Relaxed structures: YAgMg

In YAgMg, a fraction x of the Ag atoms was replaced by Au. Every composition used one cell of 9 atoms with 3 of these sites, and the atoms and the lattice relaxed.

Y3Ag2AuMg3 (Amm2), unstable to distortion according to a learned potential, relaxed in PBEsol:
{"group": "Amm2", "cell": {"a": 4.554, "b": 12.696, "c": 6.946}, "sites": [["Ag", "4e", 0.5, 0.1219, 0.8897], ["Au", "2b", 0.5, 0, 0.2492], ["Mg", "2a", 0, 0, 0.0013], ["Mg", "4e", 0.5, 0.1646, 0.5003], ["Y", "2a", 0, 0, 0.5434], ["Y", "4d", 0, 0.2177, 0.2131]]}

Y3AgAu2Mg3 (Amm2), unstable to distortion according to a learned potential, relaxed in PBEsol:
{"group": "Amm2", "cell": {"a": 4.443, "b": 12.163, "c": 7.316}, "sites": [["Ag", "2b", 0.5, 0, 0.2375], ["Au", "4e", 0.5, 0.1222, 0.8663], ["Mg", "2a", 0, 0, 0.0017], ["Mg", "4e", 0.5, 0.1682, 0.4983], ["Y", "2a", 0, 0, 0.5806], ["Y", "4d", 0, 0.2226, 0.2255]]}

YAuMg (P-62m), unstable to distortion according to a learned potential, relaxed in r2SCAN:
{"group": "P-62m", "cell": {"a": 7.222, "c": 4.418}, "sites": [["Au", "3g", 0, 0.7483, 0.5], ["Mg", "1a", 0, 0, 0], ["Mg", "2d", "1/3", "2/3", 0.5], ["Y", "3f", 0, 0.4355, 0]]}

YAuMg (P-62m), unstable to distortion according to a learned potential, relaxed in PBEsol:
{"group": "P-62m", "cell": {"a": 7.146, "c": 4.392}, "sites": [["Au", "3g", 0, 0.7508, 0.5], ["Mg", "1a", 0, 0, 0], ["Mg", "2d", "1/3", "2/3", 0.5], ["Y", "3f", 0, 0.4364, 0]]}
